Magnetic moments of La2Fe15Co2 (R-3m)

The starting structure is that of Nd2Fe15Co2 (R-3m), with Nd replaced by La.

Method
VASP relaxed the atoms and the lattice in PBE, with PBE PAW potentials (Fe_pv, Co, La), a 520 eV cutoff, Gaussian smearing of 0.1 eV and 4×4×4 k-points along the computed cell's own vectors. The spins are collinear and spin–orbit coupling is left out, so no moment has an orbital part. An atom's moment is the part within a sphere round it, so the atoms' moments needn't add up to the cell's. In a test, such moments on V to Ni lay typically 0.2 to 0.4 μB from measured ordered moments.

Computing times, on virtual CPUs of a shared server
Method | k-points | Work | Runs | Total CPU time
PBE (VASP) | 4×4×4 | 1 cell of 19 atoms, relaxed | 3 | 2.3 h
A total includes any relaxation, mostly from another method's geometry, and further runs for band edges, spin states, other properties or references, whose cells and meshes can differ.

The PBE formation energy is against the pure elements, each relaxed by the same method, and has no fitted corrections. In a test on known compounds, such values lay typically 0.05 eV per atom from measured enthalpies, and over 0.18 in one case of ten.

Structure
The crystal is trigonal (R-3m). Its 19-atom cell in extended XYZ format, in Å:
19
Lattice="4.2819 2.4721 4.203 -4.2819 2.4721 4.203 0 -4.9443 4.203" pbc="T T T"
Fe 0 -2.472 2.102
Fe -2.141 1.236 2.102
Fe 2.141 1.236 2.102
Fe -1.827 2.472 4.203
Fe 3.054 0.346 4.203
Fe -1.227 -2.818 4.203
Fe 1.227 -2.818 4.203
Fe -3.054 0.346 4.203
Fe 1.827 2.472 4.203
Fe 0 -2.506 6.417
Fe -2.17 1.253 6.417
Fe 2.17 1.253 6.417
Fe 0 2.506 6.193
Fe 2.17 -1.253 6.193
Fe -2.17 -1.253 6.193
Co 0 0 11.44
Co 0 0 1.169
La 0 0 8.309
La 0 0 4.3

Spin moments in μB, in the same order of atoms:
PBE: 2.32 2.32 2.32 2.50 2.50 2.50 2.50 2.50 2.50 2.47 2.47 2.47 2.47 2.47 2.47 1.75 1.75 −0.25 −0.25

Results
Net spin moment of the 19-atom cell: PBE gives 38.78 μB
Formation energy: PBE gives 0.068 eV/atom
Volume: PBE gives 14.05 Å³ per atom

In PBE the state given has parallel spins, and no gap or one of under 0.1 eV. Its spins started with sizes of 3 μB on Fe and 2.5 μB on Co. The crystal was relaxed from a start with parallel spins. No other order was tried, so the true one is left open. The relaxation kept the symmetry of the atoms and their starting spins. Any distortions of under 0.02 Å were then averaged out.

As the formation energy is positive, the crystal is unstable against its elements in this method.